Relaxed structures: LiZn2AlO4

In LiZn2AlO4, one Al atom in 5 was replaced by Si or Pb. All runs used one cell of 40 atoms, in which the atoms and the lattice relaxed.

LiZn2AlO4 (I-42m), relaxed in r2SCAN+rVV10:
{"group": "I-42m", "cell": {"a": 4.466, "c": 8.663}, "sites": [["Al", "2b", 0, 0, 0.5], ["Li", "2a", 0, 0, 0], ["O", "8i", 0.23, 0.23, 0.3835], ["Zn", "4d", 0, 0.5, 0.25]]}

Si substituting for Al in LiZn2AlO4 (I-42m), 1 in 5, relaxed in r2SCAN:
{"group": "I-4", "cell": {"a": 10.058, "c": 8.684}, "sites": [["Al", "8g", 0.0994, 0.7008, 0.0009], ["Li", "2a", 0, 0, 0], ["Li", "8g", 0.1006, 0.6976, 0.5023], ["O", "8g", 0.0377, 0.3445, 0.1182], ["O", "8g", 0.0426, 0.8723, 0.3912], ["O", "8g", 0.0536, 0.8379, 0.8834], ["O", "8g", 0.0626, 0.3543, 0.6146], ["O", "8g", 0.2371, 0.7467, 0.1173], ["Si", "2b", 0, 0, 0.5], ["Zn", "2c", 0, 0.5, 0.25], ["Zn", "2d", 0, 0.5, 0.75], ["Zn", "8g", 0.0984, 0.2025, 0.7503], ["Zn", "8g", 0.1024, 0.1997, 0.2491]]}

Si substituting for Al in LiZn2AlO4 (I-42m), 1 in 5, relaxed in PBEsol:
{"group": "I-4", "cell": {"a": 10.064, "c": 8.668}, "sites": [["Al", "8g", 0.0994, 0.7007, 0.0009], ["Li", "2a", 0, 0, 0], ["Li", "8g", 0.1005, 0.6978, 0.5022], ["O", "8g", 0.0384, 0.3447, 0.1185], ["O", "8g", 0.0429, 0.8717, 0.3905], ["O", "8g", 0.0533, 0.8386, 0.8833], ["O", "8g", 0.0619, 0.3541, 0.6149], ["O", "8g", 0.2377, 0.7469, 0.1177], ["Si", "2b", 0, 0, 0.5], ["Zn", "2c", 0, 0.5, 0.25], ["Zn", "2d", 0, 0.5, 0.75], ["Zn", "8g", 0.0984, 0.2026, 0.7505], ["Zn", "8g", 0.1026, 0.1996, 0.2489]]}

Si substituting for Al in LiZn2AlO4 (I-42m), 1 in 5, relaxed in r2SCAN+rVV10:
{"group": "I-4", "cell": {"a": 10.019, "c": 8.668}, "sites": [["Al", "8g", 0.0993, 0.7008, 0.0009], ["Li", "2a", 0, 0, 0], ["Li", "8g", 0.1006, 0.6978, 0.502], ["O", "8g", 0.0382, 0.3446, 0.118], ["O", "8g", 0.0429, 0.8718, 0.3913], ["O", "8g", 0.0534, 0.8384, 0.8835], ["O", "8g", 0.0621, 0.3541, 0.6143], ["O", "8g", 0.2376, 0.7468, 0.117], ["Si", "2b", 0, 0, 0.5], ["Zn", "2c", 0, 0.5, 0.25], ["Zn", "2d", 0, 0.5, 0.75], ["Zn", "8g", 0.0986, 0.2025, 0.7502], ["Zn", "8g", 0.1023, 0.1996, 0.2492]]}

Pb substituting for Al in LiZn2AlO4 (I-42m), 1 in 5, spin-polarized, relaxed in r2SCAN:
{"group": "I-4", "cell": {"a": 10.063, "c": 8.898}, "sites": [["Al", "8g", 0.1051, 0.6957, 0.9981], ["Li", "2a", 0, 0, 0], ["Li", "8g", 0.0987, 0.6942, 0.4994], ["O", "8g", 0.0329, 0.3513, 0.1099], ["O", "8g", 0.0562, 0.8338, 0.3545], ["O", "8g", 0.0575, 0.8347, 0.8864], ["O", "8g", 0.0616, 0.3517, 0.6224], ["O", "8g", 0.2401, 0.2565, 0.3885], ["Pb", "2b", 0, 0, 0.5], ["Zn", "2c", 0, 0.5, 0.25], ["Zn", "2d", 0, 0.5, 0.75], ["Zn", "8g", 0.1014, 0.2061, 0.7645], ["Zn", "8g", 0.1032, 0.2081, 0.2378]]}

Pb substituting for Al in LiZn2AlO4 (I-42m), 1 in 5, spin-polarized, relaxed in PBEsol:
{"group": "I-4", "cell": {"a": 10.074, "c": 8.873}, "sites": [["Al", "8g", 0.1049, 0.6959, 0.9982], ["Li", "2a", 0, 0, 0], ["Li", "8g", 0.0987, 0.6942, 0.4998], ["O", "8g", 0.0338, 0.3514, 0.1103], ["O", "8g", 0.056, 0.8341, 0.3549], ["O", "8g", 0.0571, 0.8354, 0.8863], ["O", "8g", 0.0611, 0.3516, 0.6226], ["O", "8g", 0.2404, 0.256, 0.388], ["Pb", "2b", 0, 0, 0.5], ["Zn", "2c", 0, 0.5, 0.25], ["Zn", "2d", 0, 0.5, 0.75], ["Zn", "8g", 0.1014, 0.206, 0.7642], ["Zn", "8g", 0.1031, 0.2077, 0.2379]]}

Pb substituting for Al in LiZn2AlO4 (I-42m), 1 in 5, spin-polarized, relaxed in r2SCAN+rVV10:
{"group": "I-4", "cell": {"a": 10.021, "c": 8.883}, "sites": [["Al", "8g", 0.1054, 0.6957, 0.9981], ["Li", "2a", 0, 0, 0], ["Li", "8g", 0.0986, 0.6941, 0.4997], ["O", "8g", 0.0332, 0.3515, 0.1096], ["O", "8g", 0.0564, 0.8331, 0.3548], ["O", "8g", 0.0574, 0.8353, 0.8868], ["O", "8g", 0.0611, 0.3513, 0.6223], ["O", "8g", 0.2403, 0.2557, 0.3887], ["Pb", "2b", 0, 0, 0.5], ["Zn", "2c", 0, 0.5, 0.25], ["Zn", "2d", 0, 0.5, 0.75], ["Zn", "8g", 0.1012, 0.206, 0.7647], ["Zn", "8g", 0.1033, 0.2082, 0.2377]]}
